Relaxed structures: Ag2ClI

In Ag2ClI, every Ag atom was replaced by Li, Na, K or Cu. Each began in the structure of Ag2ClI, and the atoms and the lattice relaxed within its symmetry.

Ag2ClI (R-3m), unstable to distortion according to a learned potential, relaxed in PBE (VASP):
{"group": "R-3m", "cell": {"a": 4.211, "c": 20.002}, "sites": [["Ag", "6c", 0, 0, 0.2557], ["Cl", "3a", 0, 0, 0], ["I", "3b", 0, 0, 0.5]]}

Li2ClI (R-3m), relaxed in PBE (VASP):
{"group": "R-3m", "cell": {"a": 3.987, "c": 19.354}, "sites": [["Cl", "3a", 0, 0, 0], ["I", "3b", 0, 0, 0.5], ["Li", "6c", 0, 0, 0.2602]]}

Na2ClI (R-3m), relaxed in PBE (VASP):
{"group": "R-3m", "cell": {"a": 4.329, "c": 21.267}, "sites": [["Cl", "3a", 0, 0, 0], ["I", "3b", 0, 0, 0.5], ["Na", "6c", 0, 0, 0.26]]}

K2ClI (R-3m), relaxed in PBE (VASP):
{"group": "R-3m", "cell": {"a": 4.777, "c": 23.687}, "sites": [["Cl", "3a", 0, 0, 0], ["I", "3b", 0, 0, 0.5], ["K", "6c", 0, 0, 0.2593]]}

Cu2ClI (R-3m), unstable to distortion according to a learned potential, relaxed in PBE (VASP):
{"group": "R-3m", "cell": {"a": 3.918, "c": 18.511}, "sites": [["Cl", "3a", 0, 0, 0], ["Cu", "6c", 0, 0, 0.2543], ["I", "3b", 0, 0, 0.5]]}

Na2ClI (R-3m), held on the lattice of Ag2ClI, relaxed in PBE (VASP):
{"group": "R-3m", "cell": {"a": 4.211, "c": 20.002}, "sites": [["Cl", "3a", 0, 0, 0], ["I", "3b", 0, 0, 0.5], ["Na", "6c", 0, 0, 0.2612]]}
